Crystal record: RhCo6Pd (P-6m2)

RhCo6Pd was derived from RhCo6Pt (P-6m2) by replacing Pt by Pd.

How was it computed?
We optimised the atoms and lattice with plane-wave r2SCAN in VASP, keeping the symmetry. We then ran optB86b-vdW (VASP) on the result. For comparison we relaxed it with PBEsol (Quantum ESPRESSO) and the machine-learned potential PET-OMat-S.

Computing times, on virtual CPUs of a shared Intel Xeon server
Method | k-points | One run
r2SCAN (VASP) | 8×8×9 | not given
PBEsol (Quantum ESPRESSO) | 8×8×9 | 3.1 min on 8 CPUs
optB86b-vdW (VASP) | 8×8×9 | not given
LAK (VASP) | 8×8×9 | not given
PET-OMat-S | n/a | under 1 s on 1 CPU
PBEsol+DMFT (w2dynamics) | 12×12×12 | not given
One run is the wall time to compute the 8-atom cell from scratch, at fixed geometry with those k-points, plus any analysis of its bands, orbitals and charges, which differs between methods. DMFT's k-points and times are for primitive cells, which can have fewer atoms, and one run covers its bands and all the iterations of its loop.

The density of states is a broadened average over interpolated bands, and can be 20% or more from the value at the Fermi level itself. The spins were started parallel, and another order may lie lower.

Where are the atoms?
The crystal is hexagonal, P-6m2 (No. 187), with a = 5.161 Å, c = 4.083 Å. Its sites are Co 3j (0.1757, 0.3513, 0), 3k (0.0166, 0.5083, 1/2); Rh 1e (2/3, 1/3, 0); Pd 1b (0, 0, 1/2).

What does the calculation predict?
Property | r2SCAN | PBEsol | PET-OMat-S | optB86b-vdW
Formation energy (eV/atom) | −0.009 | 0.023 | 0.022 | n/a
Spin moment per atom (μB) | 1.54 | 1.41 | n/a | 1.40
Volume per atom (Å³) | 11.77 | 11.45 | 11.93 | n/a
Bulk modulus (GPa) | n/a | n/a | 145 | n/a
Density of states at E_F (states/eV per atom) | 0.75 | 0.69 | n/a | 0.72

It has no band gap in r2SCAN, and the states at the Fermi level are mainly Co d. VdW-DF2 in the program VASP disagrees on the volume per atom, giving 12.89 Å³. r2SCAN in the program GPAW has no result, as it didn't converge within the allowed steps. The hybrid HSE06 in the program VASP has no result, as it failed a test of convergence. Dynamical mean-field theory (PBEsol+DMFT in w2dynamics; U = 7.3 eV and J = 0.88 eV on Co d; U = 5.1 eV and J = 0.7 eV on Pd d; U = 4.5 eV and J = 0.67 eV on Rh d) describes the paramagnet at 600 K. Such results depend on U and J. The paramagnet is a metal whose quasiparticles are damped, so its mass enhancement is rough. It has a mass enhancement of 2.4 and unscreened d moments of up to 1.0 μB.

What is known of its stability?
At 0 K, PET-OMat-S finds no imaginary vibration in a supercell of 64 atoms.